Crystal record: Hf2W3VC6 (P3m1)

This crystal was derived from Hf2Ta3VC6 (P3m1; itself made from TaC by substitution) by replacing Ta by W.

r2SCAN: meta-GGA DFT (our DFT code), gave the structure
HSE06: hybrid DFT (our DFT code), relaxed for itself
PBEsol: plane-wave DFT (our DFT code), relaxed for itself

Computing times, on virtual CPUs of a shared AMD EPYC server
Method | k-points | One run
r2SCAN (our DFT code) | 13×13×2 | 59 s on 1 CPU
r2SCAN (VASP) | 13×13×2 | not given
PBEsol (our DFT code) | 13×13×2 | 40 s on 1 CPU
r2SCAN+SOC (our DFT code) | 13×13×2 | 1.8 min on 2 CPUs
HSE06 (our DFT code) | 12×12×2 | 61 s on 6 CPUs
PBEsol+DMFT (w2dynamics) | 14×14×2 | not given
One run is the wall time to compute the 12-atom cell from scratch, at fixed geometry with those k-points, plus any analysis of its bands, orbitals and charges, which differs between methods. DMFT's k-points and times are for primitive cells, which can have fewer atoms, and one run covers its bands and all the iterations of its loop.

The formation energy's elemental references include diamond-cubic C. HSE06 tends to make a metal's bands too wide and its moments too large, so a GGA is often nearer to measurement. The density of states is a broadened average over interpolated bands, and can be 20% or more from the value at the Fermi level itself.

data_Hf2W3VC6
_symmetry_space_group_name_H-M 'P3m1'
_symmetry_Int_Tables_number 156
_cell_length_a 3.124
_cell_length_b 3.124
_cell_length_c 15.261
_cell_angle_alpha 90
_cell_angle_beta 90
_cell_angle_gamma 120
loop_
_atom_site_label
_atom_site_fract_x
_atom_site_fract_y
_atom_site_fract_z
C1 0.6667 0.3333 0.0824
C2 0 0 0.2461
C3 0.3333 0.6667 0.4266
C4 0.6667 0.3333 0.5886
C5 0 0 0.7394
C6 0.3333 0.6667 0.9187
V1 0.3333 0.6667 0.6595
Hf1 0.6667 0.3333 0.335
Hf2 0.6667 0.3333 0.8275
W1 0 0 0.9988
W2 0.3333 0.6667 0.1666
W3 0 0 0.5106

At 0 K, PBEsol finds an imaginary vibration in a supercell of 600 atoms, which may only come from too few k-points.

Property | r2SCAN | HSE06 | PBEsol
Formation energy (eV/atom) | −0.384 | −0.320 | −0.358
Volume per atom (Å³) | 10.75 | 10.62 | 10.57
Bulk modulus (GPa) | n/a | n/a | 327
Density of states within 0.4 eV of E_F (states/eV per atom) | 0.39 | 0.29 | 0.40

It has no band gap in r2SCAN, and the states at the Fermi level are mainly W d and V d. It has none in HSE06 either. Dynamical mean-field theory (PBEsol+DMFT in w2dynamics; U = 4.9 eV and J = 0.64 eV on V d) describes the paramagnet at 600 K. Such results depend on U and J. The paramagnet is a Fermi liquid. It has a mass enhancement of 1.1 and no large unscreened d moment.